Relaxed structures: Hf3ZrO8

In Hf3ZrO8, every Zr atom was replaced by Ti, Ge or Sn. Each began in the structure of Hf3ZrO8, and the atoms and the lattice relaxed within its symmetry.

Hf3ZrO8 (P-42m), relaxed in BLYP (our DFT code):
{"group": "P-42m", "cell": {"a": 5.148, "c": 5.365}, "sites": [["Hf", "1d", 0.5, 0.5, 0], ["Hf", "2f", 0, 0.5, 0.5], ["O", "4n", 0.2493, 0.2493, 0.6861], ["O", "4n", 0.2513, 0.2513, 0.1872], ["Zr", "1a", 0, 0, 0]]}

Hf3ZrO8 (P-42m), relaxed in revTPSS (VASP):
{"group": "P-42m", "cell": {"a": 5.065, "c": 5.178}, "sites": [["Hf", "1d", 0.5, 0.5, 0], ["Hf", "2f", 0, 0.5, 0.5], ["O", "4n", 0.2482, 0.2482, 0.7001], ["O", "4n", 0.2528, 0.2528, 0.2025], ["Zr", "1a", 0, 0, 0]]}

Hf3TiO8 (P-43m), relaxed in revTPSS (VASP):
{"group": "P-43m", "cell": {"a": 5.043}, "sites": [["Hf", "3c", 0, 0.5, 0.5], ["O", "4e", 0.2149, 0.2149, 0.2149], ["O", "4e", 0.291, 0.291, 0.709], ["Ti", "1a", 0, 0, 0]]}

Hf3GeO8 (P-43m), relaxed in r2SCAN (our DFT code):
{"group": "P-43m", "cell": {"a": 5.036}, "sites": [["Ge", "1a", 0, 0, 0], ["Hf", "3c", 0, 0.5, 0.5], ["O", "4e", 0.2043, 0.2043, 0.2043], ["O", "4e", 0.3002, 0.3002, 0.6998]]}

Hf3GeO8 (P-43m), relaxed in PBEsol (VASP):
{"group": "P-43m", "cell": {"a": 5.007}, "sites": [["Ge", "1a", 0, 0, 0], ["Hf", "3c", 0, 0.5, 0.5], ["O", "4e", 0.2067, 0.2067, 0.2067], ["O", "4e", 0.2991, 0.2991, 0.7009]]}

Hf3GeO8 (P-43m), relaxed in revTPSS (VASP):
{"group": "P-43m", "cell": {"a": 5.027}, "sites": [["Ge", "1a", 0, 0, 0], ["Hf", "3c", 0, 0.5, 0.5], ["O", "4e", 0.2065, 0.2065, 0.2065], ["O", "4e", 0.2991, 0.2991, 0.7009]]}

Hf3SnO8 (P-43m), relaxed in BLYP (our DFT code):
{"group": "P-43m", "cell": {"a": 5.194}, "sites": [["Hf", "3c", 0, 0.5, 0.5], ["O", "4e", 0.2228, 0.2228, 0.2228], ["O", "4e", 0.2903, 0.2903, 0.7097], ["Sn", "1a", 0, 0, 0]]}

Hf3SnO8 (started in P-43m), relaxed in revTPSS (VASP):
{"group": "P-42m", "cell": {"a": 5.1, "c": 5.101}, "sites": [["Hf", "1d", 0.5, 0.5, 0], ["Hf", "2f", 0, 0.5, 0.5], ["O", "4n", 0.2268, 0.2268, 0.2262], ["O", "4n", 0.2863, 0.2863, 0.7134], ["Sn", "1a", 0, 0, 0]]}

Hf3GeO8 (P-42m), held on the lattice of Hf3ZrO8, relaxed in r2SCAN (our DFT code):
{"group": "P-42m", "cell": {"a": 5.067, "c": 5.208}, "sites": [["Ge", "1a", 0, 0, 0], ["Hf", "1d", 0.5, 0.5, 0], ["Hf", "2f", 0, 0.5, 0.5], ["O", "4n", 0.2069, 0.2069, 0.1952], ["O", "4n", 0.2998, 0.2998, 0.6938]]}

Hf3GeO8 (P-42m), held on the lattice of Hf3ZrO8, relaxed in PBEsol (VASP):
{"group": "P-42m", "cell": {"a": 5.036, "c": 5.143}, "sites": [["Ge", "1a", 0, 0, 0], ["Hf", "1d", 0.5, 0.5, 0], ["Hf", "2f", 0, 0.5, 0.5], ["O", "4n", 0.2083, 0.2083, 0.2003], ["O", "4n", 0.2994, 0.2994, 0.6965]]}

Hf3GeO8 (P-42m), held on the lattice of Hf3ZrO8, relaxed in revTPSS (VASP):
{"group": "P-42m", "cell": {"a": 5.066, "c": 5.179}, "sites": [["Ge", "1a", 0, 0, 0], ["Hf", "1d", 0.5, 0.5, 0], ["Hf", "2f", 0, 0.5, 0.5], ["O", "4n", 0.208, 0.208, 0.1996], ["O", "4n", 0.2995, 0.2995, 0.6961]]}
